Relaxed structures: Nd2O3

In Nd2O3, every Nd atom was replaced by Y or La. Each began in the structure of Nd2O3, and the atoms and the lattice relaxed within its symmetry.

Nd2O3 (C2/m), spin-polarized, relaxed in PBEsol (our DFT code):
{"group": "C2/m", "cell": {"a": 6.56, "b": 3.767, "c": 5.879, "beta": 90.14}, "sites": [["Nd", "4i", 0.1664, 0.5, 0.2417], ["O", "2a", 0, 0, 0], ["O", "4i", 0.1662, 0.5, 0.6472]]}

Nd2O3 (C2/m), spin-polarized, relaxed in r2SCAN (our DFT code):
{"group": "C2/m", "cell": {"a": 6.607, "b": 3.812, "c": 5.983, "beta": 90.03}, "sites": [["Nd", "4i", 0.1666, 0.5, 0.2438], ["O", "2a", 0, 0, 0], ["O", "4i", 0.1666, 0.5, 0.647]]}

Nd2O3 (C2/m), spin-polarized, relaxed in mBEEF (VASP):
{"group": "C2/m", "cell": {"a": 6.582, "b": 3.791, "c": 6.052, "beta": 90.1}, "sites": [["Nd", "4i", 0.1664, 0.5, 0.2456], ["O", "2a", 0, 0, 0], ["O", "4i", 0.1666, 0.5, 0.6461]]}

La2O3 (C2/m), relaxed in PBEsol (our DFT code):
{"group": "C2/m", "cell": {"a": 6.767, "b": 3.905, "c": 6.041, "beta": 90.03}, "sites": [["La", "4i", 0.1665, 0.5, 0.2454], ["O", "2a", 0, 0, 0], ["O", "4i", 0.1667, 0.5, 0.646]]}

La2O3 (C2/m), relaxed in r2SCAN (our DFT code):
{"group": "C2/m", "cell": {"a": 6.815, "b": 3.936, "c": 6.126, "beta": 90.02}, "sites": [["La", "4i", 0.1668, 0.5, 0.7539], ["O", "2a", 0, 0, 0], ["O", "4i", 0.1667, 0.5, 0.3539]]}

Y2O3 (C2/m), held on the lattice of Nd2O3, relaxed in PBEsol (our DFT code):
{"group": "C2/m", "cell": {"a": 6.56, "b": 3.767, "c": 5.879, "beta": 90.14}, "sites": [["O", "2a", 0, 0, 0], ["O", "4i", 0.1666, 0.5, 0.6467], ["Y", "4i", 0.1655, 0.5, 0.2542]]}

Y2O3 (C2/m), held on the lattice of Nd2O3, relaxed in r2SCAN (our DFT code):
{"group": "C2/m", "cell": {"a": 6.608, "b": 3.812, "c": 5.983, "beta": 90.03}, "sites": [["O", "2a", 0, 0, 0], ["O", "4i", 0.1667, 0.5, 0.6461], ["Y", "4i", 0.1665, 0.5, 0.2556]]}
